Relaxed structures: Au3GaAl2

One point defect at a time was put into Au3GaAl2: Ga-on-Al antisite (8-fold site); Au vacancy (next to 3 Al, 3 Au and 3 Ga); Al interstitial. The perfect cell has 24 atoms. Its lattice was held, and the atoms relaxed.

Au3GaAl2 (P21/m), relaxed in r2SCAN:
{"group": "P2_1/m", "cell": {"a": 6.273, "b": 3.469, "c": 9.683, "beta": 100.17}, "sites": [["Al", "2e", 0.3099, 0.75, 0.036], ["Al", "2e", 0.4817, 0.25, 0.2857], ["Au", "2e", 0.0868, 0.25, 0.1559], ["Au", "2e", 0.2925, 0.25, 0.8258], ["Au", "2e", 0.319, 0.25, 0.5157], ["Ga", "2e", 0.0456, 0.75, 0.38]]}

Au3GaAl2 (P21/m), relaxed in PBEsol:
{"group": "P2_1/m", "cell": {"a": 6.249, "b": 3.43, "c": 9.667, "beta": 99.86}, "sites": [["Al", "2e", 0.3102, 0.75, 0.0361], ["Al", "2e", 0.4774, 0.25, 0.2855], ["Au", "2e", 0.0826, 0.25, 0.1553], ["Au", "2e", 0.2912, 0.25, 0.8256], ["Au", "2e", 0.3204, 0.25, 0.5184], ["Ga", "2e", 0.0475, 0.75, 0.3794]]}

Au3GaAl2 (P21/m), relaxed in r2SCAN+D3(BJ)-ATM:
{"group": "P2_1/m", "cell": {"a": 6.266, "b": 3.443, "c": 9.655, "beta": 100.09}, "sites": [["Al", "2e", 0.3107, 0.75, 0.0362], ["Al", "2e", 0.4798, 0.25, 0.2854], ["Au", "2e", 0.0858, 0.25, 0.1556], ["Au", "2e", 0.2924, 0.25, 0.8255], ["Au", "2e", 0.319, 0.25, 0.516], ["Ga", "2e", 0.0452, 0.75, 0.38]]}

A neutral Ga-on-Al antisite (8-fold site) in Au3GaAl2 (P21/m), 24-atom cell, relaxed in r2SCAN:
24
Lattice="0 -6.9382 0 6.273 -3.4691 0.0164 -1.7349 3.4691 9.5263" pbc="T T T"
Al 1.89 -6.083 0.351
Al 1.89 -2.59 0.351
Au 0.249 -4.336 1.42
Au 0.296 -0.867 1.521
Au 4.155 -6.042 1.655
Au 4.155 -2.631 1.655
Al 2.576 -0.867 2.708
Ga 2.483 -4.336 2.754
Ga -0.381 -2.617 3.622
Ga -0.381 0.882 3.622
Au 3.433 -6.092 4.642
Au 3.433 -2.581 4.642
Au 1.113 -0.867 4.887
Au 1.075 -4.336 4.959
Ga 4.925 -4.336 5.895
Ga 4.892 -7.805 5.953
Al 2.006 -6.069 6.817
Al 2.006 -2.604 6.817
Au 0.389 -4.336 7.884
Au 0.406 -0.867 7.872
Au 4.264 -6.038 8.052
Au 4.264 -2.635 8.052
Al 2.633 -4.336 9.217
Al 2.687 -0.867 9.165

A neutral Ga-on-Al antisite (8-fold site) in Au3GaAl2 (P21/m), 24-atom cell, relaxed in PBEsol:
24
Lattice="0 -6.8601 0 6.2491 -3.4301 0.0322 -1.7042 3.4301 9.5156" pbc="T T T"
Al 1.885 -6.009 0.357
Al 1.885 -2.566 0.357
Au 0.225 -4.288 1.425
Au 0.275 -0.858 1.512
Au 4.15 -5.974 1.668
Au 4.15 -2.602 1.668
Ga 2.457 -4.288 2.749
Al 2.545 -0.858 2.715
Ga -0.357 -2.587 3.613
Ga -0.357 0.872 3.613
Au 3.427 -6.018 4.62
Au 3.427 -2.557 4.62
Au 1.123 -0.858 4.915
Au 1.092 -4.288 4.977
Ga 4.907 -4.288 5.913
Ga 4.876 -7.718 5.962
Al 2.042 -5.999 6.818
Al 2.042 -2.576 6.818
Au 0.397 -4.288 7.877
Au 0.419 -0.858 7.866
Au 4.293 -5.969 8.064
Au 4.293 -2.606 8.064
Al 2.643 -4.288 9.214
Al 2.698 -0.858 9.167

A neutral Ga-on-Al antisite (8-fold site) in Au3GaAl2 (P21/m), 24-atom cell, relaxed in r2SCAN+D3(BJ)-ATM:
24
Lattice="0 -6.8867 0 6.2656 -3.4434 0.0218 -1.7245 3.4434 9.4995" pbc="T T T"
Al 1.893 -6.036 0.354
Al 1.893 -2.572 0.354
Au 0.244 -4.304 1.416
Au 0.292 -0.861 1.513
Au 4.152 -5.997 1.657
Au 4.152 -2.612 1.657
Ga 2.473 -4.304 2.744
Al 2.563 -0.861 2.701
Ga -0.38 -2.597 3.612
Ga -0.38 0.875 3.612
Au 3.434 -6.046 4.629
Au 3.434 -2.563 4.629
Au 1.079 -4.304 4.948
Au 1.114 -0.861 4.88
Ga 4.895 -7.748 5.94
Ga 4.925 -4.304 5.885
Al 2.021 -6.024 6.803
Al 2.021 -2.584 6.803
Au 0.411 -0.861 7.85
Au 0.395 -4.304 7.861
Au 4.272 -5.995 8.038
Au 4.272 -2.614 8.038
Al 2.685 -0.861 9.142
Al 2.635 -4.304 9.192

A neutral Au vacancy (next to 3 Al, 3 Au and 3 Ga) in Au3GaAl2 (P21/m), 24-atom cell, relaxed in r2SCAN:
23
Lattice="0 -6.9382 0 6.273 -3.4691 0.0164 -1.7349 3.4691 9.5263" pbc="T T T"
Al 1.861 -6.08 0.352
Al 1.861 -2.592 0.352
Au 0.255 -0.867 1.458
Au 4.152 -6.206 1.647
Au 4.152 -2.467 1.647
Au 0.353 -4.336 1.684
Al 2.668 -4.336 2.66
Al 2.454 -0.867 2.822
Ga -0.333 -2.694 3.687
Ga -0.333 0.959 3.687
Au 3.332 -5.941 4.598
Au 3.332 -2.732 4.598
Au 1.063 -0.867 4.956
Ga 5.056 -7.805 5.741
Ga 4.833 -4.336 6.02
Al 1.991 -6.069 6.779
Al 1.991 -2.604 6.779
Au 0.422 -4.336 7.779
Au 0.385 -0.867 7.902
Au 4.261 -6.167 8.036
Au 4.261 -2.506 8.036
Al 2.725 -4.336 9.086
Al 2.603 -0.867 9.267

A neutral Au vacancy (next to 3 Al, 3 Au and 3 Ga) in Au3GaAl2 (P21/m), 24-atom cell, relaxed in PBEsol:
23
Lattice="0 -6.8601 0 6.2491 -3.4301 0.0322 -1.7042 3.4301 9.5156" pbc="T T T"
Al 1.855 -6.014 0.356
Al 1.855 -2.561 0.356
Au 0.223 -0.858 1.468
Au 0.305 -4.288 1.633
Au 4.138 -6.106 1.671
Au 4.138 -2.469 1.671
Al 2.587 -4.288 2.694
Al 2.438 -0.858 2.808
Ga -0.296 -2.663 3.677
Ga -0.296 0.948 3.677
Au 3.342 -5.881 4.587
Au 3.342 -2.694 4.587
Au 1.092 -0.858 4.974
Ga 5.03 -7.718 5.771
Ga 4.837 -4.288 6.019
Al 2.026 -5.988 6.777
Al 2.026 -2.587 6.777
Au 0.436 -4.288 7.79
Au 0.397 -0.858 7.887
Au 4.289 -6.099 8.044
Au 4.289 -2.477 8.044
Al 2.747 -4.288 9.114
Al 2.615 -0.858 9.253

A neutral Au vacancy (next to 3 Al, 3 Au and 3 Ga) in Au3GaAl2 (P21/m), 24-atom cell, relaxed in r2SCAN+D3(BJ)-ATM:
23
Lattice="0 -6.8867 0 6.2656 -3.4434 0.0218 -1.7245 3.4434 9.4995" pbc="T T T"
Al 1.867 -6.041 0.354
Al 1.867 -2.568 0.354
Au 0.25 -0.861 1.459
Au 4.152 -6.152 1.653
Au 0.347 -4.304 1.66
Au 4.152 -2.457 1.653
Al 2.646 -4.304 2.658
Al 2.45 -0.861 2.811
Ga -0.326 -2.688 3.683
Ga -0.326 0.967 3.683
Au 3.331 -5.895 4.586
Au 3.331 -2.713 4.586
Au 1.066 -0.861 4.942
Ga 5.056 -7.748 5.733
Ga 4.84 -4.304 6.002
Al 2 -6.021 6.761
Al 2 -2.588 6.761
Au 0.426 -4.304 7.76
Au 0.389 -0.861 7.879
Au 4.265 -6.12 8.019
Au 4.265 -2.489 8.019
Al 2.723 -4.304 9.069
Al 2.604 -0.861 9.24

A neutral Al interstitial in Au3GaAl2 (P21/m), 24-atom cell, relaxed in r2SCAN:
25
Lattice="0 -6.9382 0 6.273 -3.4691 0.0164 -1.7349 3.4691 9.5263" pbc="T T T"
Al 1.92 -6.021 0.309
Al 1.92 -2.651 0.309
Au 0.228 -0.867 1.208
Au 0.261 -4.336 1.384
Au 4.09 -6.122 1.705
Au 4.09 -2.551 1.705
Al 2.462 -4.336 2.685
Al 2.311 -0.867 2.72
Ga -0.128 -2.223 3.469
Ga -0.128 0.488 3.469
Al 4.874 -7.805 3.64
Au 3.368 -5.953 4.636
Au 3.368 -2.72 4.636
Au 0.955 -4.336 4.889
Au 1.191 -0.867 5.141
Ga 4.88 -4.336 5.997
Ga 4.744 -7.805 6.177
Al 2.03 -6.023 6.859
Al 2.03 -2.65 6.859
Au 0.4 -4.336 7.883
Au 0.394 -0.867 7.869
Au 4.249 -6.071 8.141
Au 4.249 -2.602 8.141
Al 2.628 -4.336 9.172
Al 2.582 -0.867 9.226

A neutral Al interstitial in Au3GaAl2 (P21/m), 24-atom cell, relaxed in PBEsol:
25
Lattice="0 -6.8601 0 6.2491 -3.4301 0.0322 -1.7042 3.4301 9.5156" pbc="T T T"
Al 1.929 -5.951 0.318
Al 1.929 -2.624 0.318
Au 0.211 -0.858 1.177
Au 0.22 -4.288 1.34
Au 4.095 -6.007 1.738
Au 4.095 -2.568 1.738
Al 2.382 -4.288 2.712
Al 2.319 -0.858 2.693
Ga -0.04 -2.226 3.432
Ga -0.04 0.511 3.432
Al 4.865 -7.718 3.661
Au 3.348 -5.879 4.62
Au 3.348 -2.696 4.62
Au 0.94 -4.288 4.954
Au 1.201 -0.858 5.15
Ga 4.886 -4.288 5.977
Ga 4.688 -7.718 6.21
Al 2.062 -5.943 6.866
Al 2.062 -2.633 6.866
Au 0.389 -4.288 7.884
Au 0.408 -0.858 7.858
Au 4.271 -5.963 8.163
Au 4.271 -2.612 8.163
Al 2.599 -4.288 9.217
Al 2.607 -0.858 9.193

A neutral Al interstitial in Au3GaAl2 (P21/m), 24-atom cell, relaxed in r2SCAN+D3(BJ)-ATM:
25
Lattice="0 -6.8867 0 6.2656 -3.4434 0.0218 -1.7245 3.4434 9.4995" pbc="T T T"
Al 1.925 -5.976 0.312
Al 1.925 -2.632 0.312
Au 0.226 -0.861 1.197
Au 0.254 -4.304 1.372
Au 4.089 -6.068 1.709
Au 4.089 -2.541 1.709
Al 2.442 -4.304 2.683
Al 2.31 -0.861 2.71
Ga -0.112 -2.211 3.451
Ga -0.112 0.489 3.451
Al 4.867 -7.748 3.637
Au 3.366 -5.903 4.624
Au 3.366 -2.705 4.624
Au 0.949 -4.304 4.889
Au 1.194 -0.861 5.129
Ga 4.888 -4.304 5.981
Ga 4.736 -7.748 6.168
Al 2.042 -5.975 6.846
Al 2.042 -2.633 6.846
Au 0.401 -0.861 7.847
Au 0.399 -4.304 7.862
Au 4.255 -6.016 8.127
Au 4.255 -2.592 8.127
Al 2.618 -4.304 9.158
Al 2.588 -0.861 9.195
